Relaxed structures: CdCO3

Biaxial strain was applied to CdCO3 in the (0001) plane. Positive strain is tensile. The atoms and the rest of the lattice relaxed, so that the only stress is the imposed one.

CdCO3 (R-3c), relaxed in rVV10 (Quantum ESPRESSO):
{"group": "R-3c", "cell": {"a": 5.018, "c": 16.314}, "sites": [["C", "6a", 0, 0, 0.25], ["Cd", "6b", 0, 0, 0], ["O", "18e", 0, 0.2591, 0.25]]}

CdCO3 (R-3c), +1.5% biaxial strain in the (0001) plane, relaxed in PBEsol (VASP):
{"group": "R-3c", "cell": {"a": 5.035, "c": 15.809}, "sites": [["C", "6a", 0, 0, 0.25], ["Cd", "6b", 0, 0, 0], ["O", "18e", 0, 0.2574, 0.75]]}

CdCO3 (R-3c), +1.5% biaxial strain in the (0001) plane, relaxed in rVV10 (Quantum ESPRESSO):
{"group": "R-3c", "cell": {"a": 5.094, "c": 15.938}, "sites": [["C", "6a", 0, 0, 0.25], ["Cd", "6b", 0, 0, 0], ["O", "18e", 0, 0.2556, 0.75]]}

CdCO3 (R-3c), +1.5% biaxial strain in the (0001) plane, relaxed in RPBE (SIESTA):
{"group": "R-3c", "cell": {"a": 5.126, "c": 16.702}, "sites": [["C", "6a", 0, 0, 0.25], ["Cd", "6b", 0, 0, 0], ["O", "18e", 0, 0.2556, 0.25]]}

CdCO3 (R-3c), +3% biaxial strain in the (0001) plane, relaxed in PBEsol (VASP):
{"group": "R-3c", "cell": {"a": 5.109, "c": 15.459}, "sites": [["C", "6a", 0, 0, 0.25], ["Cd", "6b", 0, 0, 0], ["O", "18e", 0, 0.254, 0.25]]}

CdCO3 (R-3c), +3% biaxial strain in the (0001) plane, relaxed in rVV10 (Quantum ESPRESSO):
{"group": "R-3c", "cell": {"a": 5.169, "c": 15.582}, "sites": [["C", "6a", 0, 0, 0.25], ["Cd", "6b", 0, 0, 0], ["O", "18e", 0, 0.2523, 0.25]]}

CdCO3 (R-3c), +3% biaxial strain in the (0001) plane, relaxed in RPBE (SIESTA):
{"group": "R-3c", "cell": {"a": 5.201, "c": 16.389}, "sites": [["C", "6a", 0, 0, 0.25], ["Cd", "6b", 0, 0, 0], ["O", "18e", 0, 0.2522, 0.75]]}

CdCO3 (R-3c), +4.5% biaxial strain in the (0001) plane, relaxed in PBEsol (VASP):
{"group": "R-3c", "cell": {"a": 5.183, "c": 15.13}, "sites": [["C", "6a", 0, 0, 0.25], ["Cd", "6b", 0, 0, 0], ["O", "18e", 0, 0.2507, 0.25]]}

CdCO3 (R-3c), +4.5% biaxial strain in the (0001) plane, relaxed in rVV10 (Quantum ESPRESSO):
{"group": "R-3c", "cell": {"a": 5.244, "c": 15.247}, "sites": [["C", "6a", 0, 0, 0.25], ["Cd", "6b", 0, 0, 0], ["O", "18e", 0, 0.249, 0.25]]}

CdCO3 (R-3c), +4.5% biaxial strain in the (0001) plane, relaxed in RPBE (SIESTA):
{"group": "R-3c", "cell": {"a": 5.277, "c": 16.096}, "sites": [["C", "6a", 0, 0, 0.25], ["Cd", "6b", 0, 0, 0], ["O", "18e", 0, 0.2489, 0.25]]}

CdCO3 (R-3c), +4.5% biaxial strain in the (0001) plane, other dimensions held, relaxed in PBEsol (VASP):
{"group": "R-3c", "cell": {"a": 5.183, "c": 16.178}, "sites": [["C", "6a", 0, 0, 0.25], ["Cd", "6b", 0, 0, 0], ["O", "18e", 0, 0.2515, 0.25]]}

CdCO3 (R-3c), +4.5% biaxial strain in the (0001) plane, other dimensions held, relaxed in rVV10 (Quantum ESPRESSO):
{"group": "R-3c", "cell": {"a": 5.244, "c": 16.314}, "sites": [["C", "6a", 0, 0, 0.25], ["Cd", "6b", 0, 0, 0], ["O", "18e", 0, 0.2498, 0.25]]}

CdCO3 (R-3c), +4.5% biaxial strain in the (0001) plane, other dimensions held, relaxed in RPBE (SIESTA):
{"group": "R-3c", "cell": {"a": 5.277, "c": 17.04}, "sites": [["C", "6a", 0, 0, 0.25], ["Cd", "6b", 0, 0, 0], ["O", "18e", 0, 0.2495, 0.25]]}
